Orthorhombic PdCoSi2 from first principles

This crystal was built from PdNiSi2 (Pmc21; itself made from NiSi by substitution) by replacing Ni by Co.

Structure relaxed by PBE in the program VASP. Relaxed separately: the machine-learned potential PET-OMat-S.

Computing times, on virtual CPUs of a shared server
Method | k-points | One run
PBE (VASP) | 11×6×7 | 4.5 min on 2 CPUs
SCAN (VASP) | 11×6×7 | 5.1 min on 8 CPUs
PET-OMat-S | n/a | under 1 s on 1 CPU
One run is the wall time to compute the 8-atom cell from scratch, at fixed geometry with those k-points, plus any analysis of its bands, orbitals and charges, which differs between methods.

The density of states is a broadened average over interpolated bands, and can be 20% or more from the value at the Fermi level itself. The properties listed below are for a state with no moment on Co.

The crystal is orthorhombic, Pmc21 (No. 26), with a = 3.259 Å, b = 6.063 Å, c = 5.383 Å. Its sites are Si 2a (0, 0.348, 0.185), 2b (1/2, 0.204, 0.822); Co 2b (1/2, 0.450, 0.495); Pd 2a (0, 0.063, 0.499).

Formation energy (eV/atom): PBE gives −0.549, PET-OMat-S gives −0.529
Volume per atom (Å³): PBE gives 13.30, PET-OMat-S gives 13.29
Bulk modulus (GPa): PET-OMat-S gives 166
Density of states at E_F (states/eV per atom): PBE gives 0.30

It has no band gap in PBE.

At 0 K, PET-OMat-S finds no imaginary vibration in a supercell of 32 atoms.